Relaxed structures: Zr2CN

In Zr2CN, every N atom was replaced by B or O. Each began in the structure of Zr2CN, and the atoms and the lattice relaxed within its symmetry.

Zr2CN (Pmma), relaxed in r2SCAN (our DFT code):
{"group": "Pmma", "cell": {"a": 5.484, "b": 3.255, "c": 5.622}, "sites": [["C", "2a", 0, 0, 0], ["N", "2d", 0, 0.5, 0.5], ["Zr", "2e", 0.25, 0, 0.6658], ["Zr", "2f", 0.25, 0.5, 0.1687]]}

Zr2CN (Pmma), relaxed in PBEsol (our DFT code):
{"group": "Pmma", "cell": {"a": 5.406, "b": 3.237, "c": 5.597}, "sites": [["C", "2a", 0, 0, 0], ["N", "2d", 0, 0.5, 0.5], ["Zr", "2e", 0.25, 0, 0.6641], ["Zr", "2f", 0.25, 0.5, 0.17]]}

Zr2CN (Pmma), relaxed in BEEF-vdW (VASP):
{"group": "Pmma", "cell": {"a": 5.486, "b": 3.265, "c": 5.643}, "sites": [["C", "2a", 0, 0, 0], ["N", "2d", 0, 0.5, 0.5], ["Zr", "2e", 0.25, 0, 0.6657], ["Zr", "2f", 0.25, 0.5, 0.1686]]}

Zr2CN (Pmma), relaxed in LDA (Quantum ESPRESSO):
{"group": "Pmma", "cell": {"a": 5.376, "b": 3.216, "c": 5.562}, "sites": [["C", "2a", 0, 0, 0], ["N", "2d", 0, 0.5, 0.5], ["Zr", "2e", 0.25, 0, 0.6639], ["Zr", "2f", 0.25, 0.5, 0.1702]]}

Zr2CN (Pmma), relaxed in rSCAN (VASP):
{"group": "Pmma", "cell": {"a": 5.478, "b": 3.251, "c": 5.615}, "sites": [["C", "2a", 0, 0, 0], ["N", "2d", 0, 0.5, 0.5], ["Zr", "2e", 0.25, 0, 0.6659], ["Zr", "2f", 0.25, 0.5, 0.1686]]}

Zr2CB (Pmma), unstable to distortion according to a learned potential, relaxed in PBEsol (our DFT code):
{"group": "Pmma", "cell": {"a": 5.255, "b": 3.425, "c": 5.995}, "sites": [["B", "2d", 0, 0.5, 0.5], ["C", "2a", 0, 0, 0], ["Zr", "2e", 0.25, 0, 0.6795], ["Zr", "2f", 0.25, 0.5, 0.1573]]}

Zr2CB (Pmma), unstable to distortion according to a learned potential, relaxed in BEEF-vdW (VASP):
{"group": "Pmma", "cell": {"a": 5.308, "b": 3.458, "c": 6.044}, "sites": [["B", "2d", 0, 0.5, 0.5], ["C", "2a", 0, 0, 0], ["Zr", "2e", 0.25, 0, 0.6787], ["Zr", "2f", 0.25, 0.5, 0.1581]]}

Zr2CB (Pmma), unstable to distortion according to a learned potential, relaxed in rSCAN (VASP):
{"group": "Pmma", "cell": {"a": 5.297, "b": 3.457, "c": 6.038}, "sites": [["B", "2d", 0, 0.5, 0.5], ["C", "2a", 0, 0, 0], ["Zr", "2e", 0.25, 0, 0.6789], ["Zr", "2f", 0.25, 0.5, 0.1578]]}

Zr2CO (Pmma), relaxed in PBEsol (our DFT code):
{"group": "Pmma", "cell": {"a": 5.475, "b": 3.233, "c": 5.531}, "sites": [["C", "2a", 0, 0, 0], ["O", "2d", 0, 0.5, 0.5], ["Zr", "2e", 0.25, 0, 0.678], ["Zr", "2f", 0.25, 0.5, 0.1619]]}

Zr2CO (Pmma), relaxed in BEEF-vdW (VASP):
{"group": "Pmma", "cell": {"a": 5.562, "b": 3.267, "c": 5.604}, "sites": [["C", "2a", 0, 0, 0], ["O", "2d", 0, 0.5, 0.5], ["Zr", "2e", 0.25, 0, 0.6821], ["Zr", "2f", 0.25, 0.5, 0.1599]]}

Zr2CO (Pmma), relaxed in LDA (Quantum ESPRESSO):
{"group": "Pmma", "cell": {"a": 5.439, "b": 3.21, "c": 5.491}, "sites": [["C", "2a", 0, 0, 0], ["O", "2d", 0, 0.5, 0.5], ["Zr", "2e", 0.25, 0, 0.6768], ["Zr", "2f", 0.25, 0.5, 0.1626]]}

Zr2CO (Pmma), relaxed in rSCAN (VASP):
{"group": "Pmma", "cell": {"a": 5.531, "b": 3.251, "c": 5.567}, "sites": [["C", "2a", 0, 0, 0], ["O", "2d", 0, 0.5, 0.5], ["Zr", "2e", 0.25, 0, 0.6808], ["Zr", "2f", 0.25, 0.5, 0.1609]]}

Zr2CO (Pmma), held on the lattice of Zr2CN, relaxed in r2SCAN (our DFT code):
{"group": "Pmma", "cell": {"a": 5.485, "b": 3.255, "c": 5.621}, "sites": [["C", "2a", 0, 0, 0], ["O", "2d", 0, 0.5, 0.5], ["Zr", "2e", 0.25, 0, 0.6812], ["Zr", "2f", 0.25, 0.5, 0.1611]]}

Zr2CO (Pmma), held on the lattice of Zr2CN, relaxed in PBEsol (our DFT code):
{"group": "Pmma", "cell": {"a": 5.406, "b": 3.237, "c": 5.597}, "sites": [["C", "2a", 0, 0, 0], ["O", "2d", 0, 0.5, 0.5], ["Zr", "2e", 0.25, 0, 0.6786], ["Zr", "2f", 0.25, 0.5, 0.1619]]}

Zr2CO (Pmma), held on the lattice of Zr2CN, relaxed in BEEF-vdW (VASP):
{"group": "Pmma", "cell": {"a": 5.486, "b": 3.265, "c": 5.643}, "sites": [["C", "2a", 0, 0, 0], ["O", "2d", 0, 0.5, 0.5], ["Zr", "2e", 0.25, 0, 0.6819], ["Zr", "2f", 0.25, 0.5, 0.1601]]}

Zr2CO (Pmma), held on the lattice of Zr2CN, relaxed in rSCAN (VASP):
{"group": "Pmma", "cell": {"a": 5.478, "b": 3.251, "c": 5.615}, "sites": [["C", "2a", 0, 0, 0], ["O", "2d", 0, 0.5, 0.5], ["Zr", "2e", 0.25, 0, 0.6811], ["Zr", "2f", 0.25, 0.5, 0.1609]]}
